Relaxed structures: Cu2SSe

Hydrostatic pressure was applied to Cu2SSe. The atoms and the lattice relaxed at each pressure.

Cu2SSe (P3m1), unstable to distortion according to a learned potential, relaxed in PBE (Quantum ESPRESSO):
{"group": "P3m1", "cell": {"a": 3.89, "c": 17.077}, "sites": [["Cu", "1a", 0, 0, 0.2534], ["Cu", "1a", 0, 0, 0.6174], ["Cu", "1a", 0, 0, 0.8882], ["Cu", "1c", "2/3", "1/3", 0.1055], ["Cu", "1c", "2/3", "1/3", 0.3793], ["Cu", "1c", "2/3", "1/3", 0.7551], ["S", "1a", 0, 0, 0.7529], ["S", "1b", "1/3", "2/3", 0.0693], ["S", "1c", "2/3", "1/3", 0.2442], ["Se", "1b", "1/3", "2/3", 0.4287], ["Se", "1b", "1/3", "2/3", 0.5701], ["Se", "1b", "1/3", "2/3", 0.9359]]}

Cu2SSe (P3m1), at 5 GPa, relaxed in PBE (Quantum ESPRESSO):
{"group": "P3m1", "cell": {"a": 3.814, "c": 16.726}, "sites": [["Cu", "1a", 0, 0, 0.2594], ["Cu", "1a", 0, 0, 0.6154], ["Cu", "1a", 0, 0, 0.8861], ["Cu", "1c", "2/3", "1/3", 0.1039], ["Cu", "1c", "2/3", "1/3", 0.377], ["Cu", "1c", "2/3", "1/3", 0.7652], ["S", "1a", 0, 0, 0.7503], ["S", "1b", "1/3", "2/3", 0.0695], ["S", "1c", "2/3", "1/3", 0.2416], ["Se", "1b", "1/3", "2/3", 0.4272], ["Se", "1b", "1/3", "2/3", 0.5694], ["Se", "1b", "1/3", "2/3", 0.935]]}

Cu2SSe (P3m1), at 10 GPa, relaxed in PBE (Quantum ESPRESSO):
{"group": "P3m1", "cell": {"a": 3.755, "c": 16.472}, "sites": [["Cu", "1a", 0, 0, 0.2637], ["Cu", "1a", 0, 0, 0.6144], ["Cu", "1a", 0, 0, 0.8847], ["Cu", "1c", "2/3", "1/3", 0.1026], ["Cu", "1c", "2/3", "1/3", 0.3758], ["Cu", "1c", "2/3", "1/3", 0.7706], ["S", "1a", 0, 0, 0.7486], ["S", "1b", "1/3", "2/3", 0.0698], ["S", "1c", "2/3", "1/3", 0.2398], ["Se", "1b", "1/3", "2/3", 0.4264], ["Se", "1b", "1/3", "2/3", 0.5692], ["Se", "1b", "1/3", "2/3", 0.9345]]}

Cu2SSe (P3m1), at 15 GPa, relaxed in PBE (Quantum ESPRESSO):
{"group": "P3m1", "cell": {"a": 3.704, "c": 16.265}, "sites": [["Cu", "1a", 0, 0, 0.2664], ["Cu", "1a", 0, 0, 0.6138], ["Cu", "1a", 0, 0, 0.884], ["Cu", "1c", "2/3", "1/3", 0.1015], ["Cu", "1c", "2/3", "1/3", 0.3747], ["Cu", "1c", "2/3", "1/3", 0.7747], ["S", "1a", 0, 0, 0.7475], ["S", "1b", "1/3", "2/3", 0.0701], ["S", "1c", "2/3", "1/3", 0.2383], ["Se", "1b", "1/3", "2/3", 0.4258], ["Se", "1b", "1/3", "2/3", 0.569], ["Se", "1b", "1/3", "2/3", 0.9343]]}

Cu2SSe (P3m1), at 20 GPa, relaxed in PBE (Quantum ESPRESSO):
{"group": "P3m1", "cell": {"a": 3.661, "c": 16.093}, "sites": [["Cu", "1a", 0, 0, 0.2684], ["Cu", "1a", 0, 0, 0.6133], ["Cu", "1a", 0, 0, 0.8834], ["Cu", "1c", "2/3", "1/3", 0.1007], ["Cu", "1c", "2/3", "1/3", 0.3739], ["Cu", "1c", "2/3", "1/3", 0.7774], ["S", "1a", 0, 0, 0.7466], ["S", "1b", "1/3", "2/3", 0.0704], ["S", "1c", "2/3", "1/3", 0.2371], ["Se", "1b", "1/3", "2/3", 0.4255], ["Se", "1b", "1/3", "2/3", 0.5688], ["Se", "1b", "1/3", "2/3", 0.9343]]}
